Crystal record: Zr3NbN3 (Cmcm)

The starting structure is a calculated one from the Alexandria database (agm005994371).

r2SCAN: meta-GGA DFT (our DFT code), gave the structure
HSE06: hybrid DFT (our DFT code), at the r2SCAN geometry
PBEsol: plane-wave DFT (our DFT code), relaxed for itself
PET-OMat-S: machine-learned potential, relaxed for itself

Computing times, on virtual CPUs of a shared AMD EPYC server
Method | k-points | One run
r2SCAN (our DFT code) | 5×5×7 | 60 s on 1 CPU
r2SCAN (VASP) | 5×5×7 | not given
PBEsol (our DFT code) | 5×5×7 | 34 s on 1 CPU
r2SCAN+SOC (our DFT code) | 5×5×7 | 74 s on 2 CPUs
HSE06 (our DFT code) | 5×5×7 | 73 s on 6 CPUs
PET-OMat-S | n/a | under 1 s on 1 CPU
One run is the wall time to compute the 14-atom cell from scratch, at fixed geometry with those k-points, plus any analysis of its bands, orbitals and charges, which differs between methods.

HSE06 tends to make a metal's bands too wide and its moments too large, so a GGA is often nearer to measurement. The density of states is a broadened average over interpolated bands, and can be 20% or more from the value at the Fermi level itself.

data_Zr3NbN3
_symmetry_space_group_name_H-M 'Cmcm'
_symmetry_Int_Tables_number 63
_cell_length_a 8.806
_cell_length_b 9.123
_cell_length_c 4.632
_cell_angle_alpha 90
_cell_angle_beta 90
_cell_angle_gamma 90
loop_
_atom_site_label
_atom_site_fract_x
_atom_site_fract_y
_atom_site_fract_z
N1 0 0.1249 0.25
N2 0.246 0.375 0.25
Zr1 0 0.1191 0.75
Zr2 0.2613 0.1239 0.25
Nb1 0 0.3589 0.25

At 0 K, PBEsol finds no imaginary vibration at the zone centre.

Property | r2SCAN | HSE06 | PBEsol | PET-OMat-S
Formation energy (eV/atom) | −1.603 | n/a | −1.602 | −1.473
Volume per atom (Å³) | 13.29 | n/a | 12.98 | 13.42
Bulk modulus (GPa) | n/a | n/a | 237 | 210
Density of states within 0.4 eV of E_F (states/eV per atom) | 0.45 | 0.38 | 0.46 | n/a
Shear modulus (GPa) | n/a | n/a | 111 | 104
Debye temperature from elasticity (K) | n/a | n/a | 544 | 531
Highest phonon at Γ (cm⁻¹) | n/a | n/a | 568 | 555

It has no band gap in r2SCAN, and the states at the Fermi level are mainly Zr d and Nb d. It has none in HSE06 either.